Relaxed structures: LaZnPS

Films of LaZnPS with (11-20) faces were cut to different thicknesses. Each has the bulk's composition, and bare surfaces. Indices refer to the conventional cell of the ordered crystal (R-3m). The in-plane lattice was held at the bulk's, and all atoms relaxed.

The (11-20) surface of LaZnPS (R-3m), 4.3 Å film, relaxed in HSE06:
16
Lattice="11.5557 0.0217 0 -1.6652 7.3808 0 0 0 15.1587" pbc="T T F"
S 4.283 2.141 6.159
S 5.608 5.261 6.159
P 9.608 0.822 6.727
La 7.001 2.802 6.685
La 2.889 4.6 6.685
P 0.283 6.58 6.727
Zn 0.575 1.14 7.024
Zn 9.315 6.262 7.024
Zn 10.148 2.572 8.134
Zn -0.257 4.83 8.134
P 1.115 2.89 8.432
P 8.775 4.512 8.432
La 3.722 0.91 8.474
La 6.168 6.492 8.474
S 6.441 1.571 9
S 3.45 5.831 9

The (11-20) surface of LaZnPS (R-3m), 4.3 Å film, relaxed in PBEsol:
16
Lattice="11.3285 0.0006 0 -1.6458 7.2946 0 0 0 15.1587" pbc="T T F"
S 4.183 2.102 6.172
S 5.5 5.193 6.172
P 9.406 0.792 6.707
La 6.874 2.746 6.667
La 2.809 4.549 6.667
P 0.277 6.503 6.707
Zn 0.562 1.119 7.057
Zn 9.121 6.176 7.057
Zn 9.944 2.529 8.102
Zn -0.261 4.767 8.102
La 3.632 0.902 8.492
P 1.1 2.856 8.452
P 8.583 4.44 8.452
La 6.051 6.393 8.492
S 6.323 1.545 8.987
S 3.36 5.75 8.987

The (11-20) surface of LaZnPS (R-3m), 4.3 Å film, relaxed in r2SCAN:
16
Lattice="11.6815 0.0623 0 -1.6573 7.3457 0 0 0 15.1587" pbc="T T F"
S 4.349 2.133 6.159
S 5.675 5.275 6.159
La 7.085 2.811 6.666
La 2.94 4.597 6.666
P 9.727 0.833 6.759
P 0.297 6.575 6.759
Zn 0.57 1.118 7.085
Zn 9.454 6.29 7.085
Zn 10.283 2.617 8.074
Zn -0.258 4.791 8.074
P 1.126 2.902 8.4
P 8.898 4.506 8.4
La 3.768 0.924 8.493
La 6.256 6.484 8.493
S 6.504 1.602 9
S 3.521 5.806 9

The (11-20) surface of LaZnPS (R-3m), 6.5 Å film, relaxed in HSE06:
24
Lattice="11.5557 0.0217 0 -1.6652 7.3808 0 0 0 17.3174" pbc="T T F"
S 4.238 2.1 6.091
S 5.653 5.302 6.091
La 6.913 2.903 6.422
La 2.977 4.499 6.422
P 9.785 0.902 6.636
P 0.106 6.5 6.636
Zn 0.535 1.221 7.111
Zn 9.355 6.181 7.111
La 3.541 0.901 8.659
S 6.421 1.505 8.659
Zn 9.662 2.16 8.659
P 1.336 2.989 8.659
P 8.555 4.413 8.659
Zn 0.228 5.243 8.659
S 3.469 5.897 8.659
La 6.35 6.502 8.659
Zn 0.535 1.221 10.207
Zn 9.355 6.181 10.207
P 9.785 0.902 10.682
P 0.106 6.5 10.682
La 6.913 2.903 10.895
La 2.977 4.499 10.895
S 4.238 2.1 11.226
S 5.653 5.302 11.226

The (11-20) surface of LaZnPS (R-3m), 6.5 Å film, relaxed in PBEsol:
24
Lattice="11.3285 0.0006 0 -1.6458 7.2946 0 0 0 17.3174" pbc="T T F"
S 4.15 2.064 6.115
S 5.533 5.231 6.115
La 6.809 2.848 6.431
La 2.874 4.447 6.431
P 9.58 0.866 6.649
P 0.103 6.429 6.649
Zn 0.525 1.205 7.158
Zn 9.158 6.091 7.158
La 3.472 0.897 8.659
S 6.309 1.475 8.659
Zn 9.461 2.111 8.659
P 1.29 2.968 8.659
P 8.392 4.327 8.659
Zn 0.222 5.184 8.659
S 3.374 5.82 8.659
La 6.211 6.398 8.659
Zn 0.525 1.205 10.16
Zn 9.158 6.091 10.16
P 9.58 0.866 10.669
P 0.103 6.429 10.669
La 6.809 2.848 10.887
La 2.874 4.447 10.887
S 4.15 2.064 11.202
S 5.533 5.231 11.202

The (11-20) surface of LaZnPS (R-3m), 6.5 Å film, relaxed in r2SCAN:
24
Lattice="11.6815 0.0623 0 -1.6573 7.3457 0 0 0 17.3174" pbc="T T F"
S 4.308 2.097 6.088
S 5.716 5.311 6.088
La 7.004 2.916 6.408
La 3.02 4.492 6.408
P 9.922 0.935 6.656
P 0.102 6.473 6.656
Zn 0.529 1.21 7.155
Zn 9.495 6.198 7.155
La 3.573 0.906 8.659
S 6.493 1.534 8.659
Zn 9.755 2.192 8.659
P 1.346 2.98 8.659
P 8.679 4.428 8.659
Zn 0.269 5.216 8.659
S 3.531 5.874 8.659
La 6.451 6.502 8.659
Zn 0.529 1.21 10.163
Zn 9.495 6.198 10.163
P 9.922 0.935 10.661
P 0.102 6.473 10.661
La 7.004 2.916 10.91
La 3.02 4.492 10.91
S 4.308 2.097 11.229
S 5.716 5.311 11.229

The (11-20) surface of LaZnPS (R-3m), 8.6 Å film, relaxed in HSE06:
32
Lattice="11.5557 0.0217 0 -1.6652 7.3808 0 0 0 19.4761" pbc="T T F"
S 4.257 2.123 5.994
S 5.633 5.279 5.994
La 6.96 2.904 6.419
La 2.931 4.498 6.419
P 9.772 0.915 6.73
P 0.118 6.487 6.73
Zn 0.528 1.198 7.137
Zn 9.362 6.204 7.137
La 3.587 0.855 8.449
La 6.304 6.547 8.449
S 6.458 1.531 8.614
S 3.433 5.872 8.614
Zn 9.906 2.249 8.734
P 1.157 2.905 8.672
P 8.734 4.497 8.672
Zn -0.016 5.154 8.734
Zn 0.817 1.463 10.742
Zn 9.074 5.939 10.742
P 9.566 0.807 10.804
P 0.324 6.596 10.804
S 4.266 2.181 10.862
S 5.625 5.221 10.862
La 7.136 2.857 11.027
La 2.754 4.546 11.027
Zn 10.195 2.514 12.339
Zn -0.304 4.888 12.339
P 0.951 2.797 12.746
P 8.94 4.606 12.746
La 3.763 0.808 13.057
La 6.127 6.595 13.057
S 6.466 1.589 13.482
S 3.425 5.813 13.482

The (11-20) surface of LaZnPS (R-3m), 8.6 Å film, relaxed in PBEsol:
32
Lattice="11.3285 0.0006 0 -1.6458 7.2946 0 0 0 19.4761" pbc="T T F"
S 4.17 2.085 6.034
S 5.513 5.21 6.034
La 6.852 2.856 6.445
La 2.83 4.439 6.445
P 9.575 0.902 6.744
P 0.107 6.393 6.744
Zn 0.536 1.173 7.165
Zn 9.146 6.122 7.165
La 3.501 0.838 8.474
La 6.182 6.457 8.474
S 6.326 1.499 8.625
S 3.356 5.796 8.625
Zn 9.759 2.217 8.746
P 1.109 2.869 8.703
P 8.574 4.426 8.703
Zn -0.077 5.078 8.746
Zn 0.746 1.431 10.731
Zn 8.936 5.864 10.731
P 9.397 0.779 10.773
P 0.286 6.516 10.773
S 4.179 2.149 10.851
S 5.503 5.147 10.851
La 7.005 2.809 11.002
La 2.678 4.486 11.002
Zn 9.969 2.474 12.311
Zn -0.287 4.821 12.311
P 0.93 2.746 12.732
P 8.752 4.549 12.732
La 3.653 0.792 13.031
La 6.03 6.504 13.031
S 6.336 1.563 13.442
S 3.347 5.733 13.442

The (11-20) surface of LaZnPS (R-3m), 8.6 Å film, relaxed in r2SCAN:
32
Lattice="11.6815 0.0623 0 -1.6573 7.3457 0 0 0 19.4761" pbc="T T F"
S 4.347 2.105 5.919
S 5.677 5.303 5.919
La 7.031 2.937 6.358
La 2.993 4.471 6.358
P 9.921 0.91 6.81
P 0.103 6.498 6.81
Zn 0.486 1.22 7.329
Zn 9.539 6.188 7.329
La 3.678 0.904 8.416
La 6.347 6.504 8.416
S 6.531 1.571 8.58
S 3.493 5.836 8.58
P 1.337 2.955 8.65
P 8.687 4.453 8.65
Zn 9.684 2.188 8.775
Zn 0.34 5.22 8.775
Zn 1.169 1.547 10.701
Zn 8.856 5.861 10.701
P 9.516 0.78 10.826
P 0.509 6.628 10.826
S 4.322 2.164 10.896
S 5.703 5.244 10.896
La 7.175 2.831 11.06
La 2.849 4.577 11.06
Zn 10.367 2.515 12.147
Zn -0.343 4.893 12.147
P 0.932 2.826 12.666
P 9.092 4.582 12.666
La 3.822 0.799 13.118
La 6.202 6.609 13.118
S 6.506 1.63 13.557
S 3.518 5.778 13.557

The (11-20) surface of LaZnPS (R-3m), 10.8 Å film, relaxed in HSE06:
40
Lattice="11.5557 0.0217 0 -1.6652 7.3808 0 0 0 21.6349" pbc="T T F"
S 4.238 2.127 5.96
S 5.653 5.275 5.96
La 6.96 2.894 6.359
La 2.93 4.508 6.359
P 9.788 0.929 6.7
P 0.102 6.474 6.7
Zn 0.532 1.193 7.125
Zn 9.358 6.21 7.125
La 3.555 0.866 8.424
La 6.336 6.537 8.424
S 6.453 1.496 8.528
S 3.437 5.906 8.528
Zn 9.928 2.257 8.716
P 1.163 2.904 8.676
P 8.727 4.499 8.676
Zn -0.037 5.146 8.716
P 9.777 0.964 10.817
Zn 0.651 1.442 10.817
S 4.233 2.134 10.817
La 7.11 2.951 10.817
La 2.781 4.452 10.817
S 5.657 5.269 10.817
Zn 9.24 5.961 10.817
P 0.114 6.438 10.817
Zn 9.928 2.257 12.919
Zn -0.037 5.146 12.919
P 1.163 2.904 12.959
P 8.727 4.499 12.959
S 6.453 1.496 13.107
S 3.437 5.906 13.107
La 3.555 0.866 13.211
La 6.336 6.537 13.211
Zn 0.532 1.193 14.51
Zn 9.358 6.21 14.51
P 9.788 0.929 14.935
P 0.102 6.474 14.935
La 6.96 2.894 15.276
La 2.93 4.508 15.276
S 4.238 2.127 15.675
S 5.653 5.275 15.675

The (11-20) surface of LaZnPS (R-3m), 10.8 Å film, relaxed in PBEsol:
40
Lattice="11.3285 0.0006 0 -1.6458 7.2946 0 0 0 21.6349" pbc="T T F"
S 4.149 2.086 6.016
S 5.533 5.209 6.016
La 6.848 2.848 6.396
La 2.835 4.448 6.396
P 9.589 0.915 6.726
P 0.094 6.38 6.726
Zn 0.538 1.168 7.162
Zn 9.145 6.127 7.162
La 3.471 0.843 8.471
La 6.211 6.452 8.471
S 6.318 1.467 8.551
S 3.364 5.828 8.551
Zn 9.776 2.217 8.743
P 1.108 2.863 8.714
P 8.574 4.433 8.714
Zn -0.093 5.078 8.743
P 9.563 0.915 10.817
Zn 0.653 1.414 10.817
S 4.158 2.12 10.817
La 7.001 2.887 10.817
La 2.682 4.408 10.817
S 5.525 5.175 10.817
Zn 9.03 5.881 10.817
P 0.119 6.38 10.817
Zn 9.776 2.217 12.892
P 1.108 2.863 12.92
P 8.574 4.433 12.92
Zn -0.093 5.078 12.892
S 6.318 1.467 13.084
S 3.364 5.828 13.084
La 3.471 0.843 13.164
La 6.211 6.452 13.164
Zn 0.538 1.168 14.473
Zn 9.145 6.127 14.473
P 9.589 0.915 14.909
P 0.094 6.38 14.909
La 6.848 2.848 15.239
La 2.835 4.448 15.239
S 4.149 2.086 15.619
S 5.533 5.209 15.619

The (11-20) surface of LaZnPS (R-3m), 10.8 Å film, relaxed in r2SCAN:
40
Lattice="11.6815 0.0623 0 -1.6573 7.3457 0 0 0 21.6349" pbc="T T F"
S 4.304 2.123 5.943
S 5.72 5.285 5.943
La 7.043 2.904 6.333
La 2.982 4.504 6.333
P 9.926 0.951 6.74
P 0.098 6.457 6.74
Zn 0.517 1.186 7.207
Zn 9.507 6.222 7.207
La 3.585 0.878 8.419
La 6.439 6.53 8.419
S 6.527 1.522 8.516
S 3.497 5.886 8.516
Zn 9.997 2.281 8.734
P 1.183 2.903 8.692
P 8.842 4.505 8.692
Zn 0.028 5.127 8.734
P 9.913 1 10.817
Zn 0.643 1.463 10.817
S 4.293 2.129 10.817
La 7.205 2.965 10.817
La 2.819 4.443 10.817
S 5.731 5.279 10.817
Zn 9.381 5.945 10.817
P 0.111 6.408 10.817
Zn 9.997 2.281 12.901
P 1.183 2.903 12.943
P 8.842 4.505 12.943
Zn 0.028 5.127 12.901
S 6.527 1.522 13.119
S 3.497 5.886 13.119
La 3.585 0.878 13.215
La 6.439 6.53 13.215
Zn 0.517 1.186 14.427
Zn 9.507 6.222 14.427
P 9.926 0.951 14.895
P 0.098 6.457 14.895
La 7.043 2.904 15.302
La 2.982 4.504 15.302
S 4.304 2.123 15.692
S 5.72 5.285 15.692
